TiWMn4 (F-43m)

The starting structure is a calculated one from the Alexandria database (agm001186294).

Method
The geometry is from r2SCAN (VASP, 500 eV cutoff) under symmetry constraints. Single-point runs followed with the hybrid HSE06 (VASP) and RPA@r2SCAN (VASP). Values from PBEsol (GPAW) follow a separate relaxation.

Computing times, on virtual CPUs of a shared AMD EPYC server
Method | k-points | One run
r2SCAN (VASP) | 9×9×9 | not given
r2SCAN (GPAW) | 9×9×9 | 4.3 min on 2 CPUs
PBEsol (GPAW) | 9×9×9 | 2.4 min on 2 CPUs
MS2 (VASP) | 9×9×9 | not given
r2SCAN-L (VASP) | 9×9×9 | not given
HSE06 (VASP) | 8×8×8 | not given
RPA@r2SCAN (VASP) | n/a | not given
PBEsol+DMFT (w2dynamics) | 16×16×16 | not given
One run is the wall time to compute the 6-atom cell from scratch, at fixed geometry with those k-points, plus any analysis of its bands, orbitals and charges, which differs between methods. HSE06 (VASP) takes its exact exchange from every second k-point along each axis. The RPA's time for a cell covers about twenty starts of its program, on the primitive cell and several k-meshes, which count as one run. DMFT's k-points and times are for primitive cells, which can have fewer atoms, and one run covers its bands and all the iterations of its loop.

The properties listed below are for a state with no moment on Mn. The formation energy's elemental references include antiferromagnetic fcc Mn. The RPA's numerical error is about 5 meV per atom in a crystal with a clear gap and 15 in one without, or at times three times that, so it doesn't resolve smaller differences. Its formation energies count from magnetic elements whose own energies can be 0.1 to 0.2 eV per atom off. HSE06 tends to make a metal's bands too wide and its moments too large, so a GGA is often nearer to measurement. The density of states is a broadened average over interpolated bands, and can be 20% or more from the value at the Fermi level itself.

Structure
The crystal is cubic (F-43m). Its primitive cell in POSCAR format:
TiWMn4
1.0
0 3.3243 3.3243
3.3243 0 3.3243
3.3243 3.3243 0
Ti Mn W
1 4 1
Direct
0 0 0
0.374 0.878 0.374
0.374 0.374 0.878
0.374 0.374 0.374
0.878 0.374 0.374
0.75 0.75 0.75

Properties
Property | r2SCAN | HSE06 | PBEsol | RPA@r2SCAN
Formation energy (eV/atom) | 0.145 | n/a | −0.202 | −0.132
Volume per atom (Å³) | 12.25 | n/a | 12.14 | n/a
Density of states at E_F (states/eV per atom) | 1.42 | 0.67 | 1.58 | n/a

It has no band gap in r2SCAN, and the states at the Fermi level are mainly Mn d. It has none in HSE06 either. Dynamical mean-field theory (PBEsol+DMFT in w2dynamics; U = 6 eV and J = 0.76 eV on Mn d; U = 3.7 eV and J = 0.57 eV on Ti d) describes the paramagnet at 600 K. Such results depend on U and J. The paramagnet is a Fermi liquid. It has a mass enhancement of 1.5 and no large unscreened d moment.

Stability
At 0 K, the machine-learned potential SevenNet-l3i5 finds no imaginary vibration in a supercell of 48 atoms. In r2SCAN it is unstable against its elements.